Crystal record: Mo4CoPtNi2 (P4/mmm)

Mo4CoPtNi2 was built from Fe4CoPtNi2 (P4/mmm; itself made from CoFe by substitution) by replacing Fe by Mo.

VASP relaxed the cell in PBEsol, with PBE PAW potentials (Co, Ni, Mo_sv, Pt), a 500 eV cutoff, Gaussian smearing of 0.1 eV. A copy was also relaxed with the machine-learned potential MACE-MPA-0.

Computing times, on virtual CPUs of a shared Intel Xeon (Granite Rapids) server
Method | k-points | One run
PBEsol (VASP) | 10×10×5 | 2.9 min on 6 CPUs
MACE-MPA-0 | n/a | under 1 s on 1 CPU
One run is the wall time to compute the 8-atom cell from scratch, at fixed geometry with those k-points, plus any analysis of its bands, orbitals and charges, which differs between methods.

The density of states is a broadened average over interpolated bands, and can be 20% or more from the value at the Fermi level itself. The spins were started parallel, and another order may lie lower.

Property | Method and value
Formation energy (eV/atom) | PBEsol gives −0.091, MACE-MPA-0 gives −0.060
Spin moment per atom (μB) | PBEsol gives 0.13
Volume per atom (Å³) | PBEsol gives 13.26, MACE-MPA-0 gives 13.65
Bulk modulus (GPa) | MACE-MPA-0 gives 258
Density of states at E_F (states/eV per atom) | PBEsol gives 0.81

It has no band gap in PBEsol, and the states at the Fermi level are mainly Mo d and Ni d. The force field EAM has no result, as it relaxes the crystal to another structure.

At 0 K, MACE-MPA-0 finds no imaginary vibration in a supercell of 32 atoms.

Tetragonal, P4/mmm (No. 123), with a = 3.715 Å, c = 7.686 Å
Mo 4i (0, 1/2, 0.263)
Co 1b (0, 0, 1/2)
Ni 1d (1/2, 1/2, 1/2), 1c (1/2, 1/2, 0)
Pt 1a (0, 0, 0)